Relaxed structures: Sn2GeSe6

Sheets with different numbers of (0001) layers were taken from layered Sn2GeSe6, stacked as in the bulk. Each sheet stands free in vacuum, and its atoms and in-plane lattice relaxed.

A sheet of Sn2GeSe6 (R-3), 1 layer, relaxed in PBE+D3(BJ) (GPAW):
9
Lattice="6.489 0 0 -3.2445 5.6196 0 0 0 16.1234" pbc="T T F"
Se 2.059 0 6.494
Se -1.03 1.783 6.494
Se 2.215 3.836 6.494
Ge 0 0 8.062
Sn 3.245 1.873 8.062
Sn 0 3.746 8.062
Se 4.43 0 9.629
Se 1.03 1.783 9.629
Se -2.215 3.836 9.629

A sheet of Sn2GeSe6 (R-3), 2 layers, relaxed in PBE+D3(BJ) (GPAW):
18
Lattice="6.504 0 0 -3.252 5.6326 0 0 0 22.0802" pbc="T T F"
Se 2.066 0.009 6.5
Se 5.463 1.785 6.5
Se 2.227 3.839 6.5
Ge 0 0 8.056
Sn 3.252 1.878 8.08
Sn 0 3.755 8.056
Se 1.02 1.793 9.629
Se -2.21 3.853 9.629
Se 1.189 5.62 9.629
Se 2.232 0.085 12.452
Se 5.314 1.89 12.452
Se 2.21 3.657 12.452
Sn 0 0 14
Ge 3.252 1.878 14.024
Sn 0 3.755 14.024
Se 4.293 0.093 15.58
Se 1.186 1.868 15.58
Se 4.277 3.671 15.58

A sheet of Sn2GeSe6 (R-3), 3 layers, relaxed in PBE+D3(BJ) (GPAW):
27
Lattice="6.5061 0 0 -3.2531 5.6345 0 0 0 28.0371" pbc="T T F"
Se 2.068 0.009 6.484
Se 5.465 1.786 6.484
Se 2.227 3.84 6.484
Ge 0 0 8.039
Sn 0 3.756 8.041
Sn 3.253 1.878 8.064
Se 1.02 1.791 9.613
Se -2.212 3.855 9.613
Se 1.192 5.623 9.613
Se 2.24 0.079 12.455
Se 5.318 1.9 12.455
Se 2.202 3.655 12.455
Sn 0 0 13.994
Ge 3.253 1.878 14.019
Sn 0 3.756 14.043
Se 4.304 0.101 15.582
Se 1.188 1.856 15.582
Se 4.266 3.677 15.582
Se -1.02 1.965 18.424
Se 2.061 3.768 18.424
Se -1.041 5.536 18.424
Sn 0 0 19.996
Sn 3.253 1.878 19.973
Ge 0 3.756 19.998
Se 1.041 1.97 21.553
Se -2.068 3.748 21.553
Se 1.026 5.551 21.553
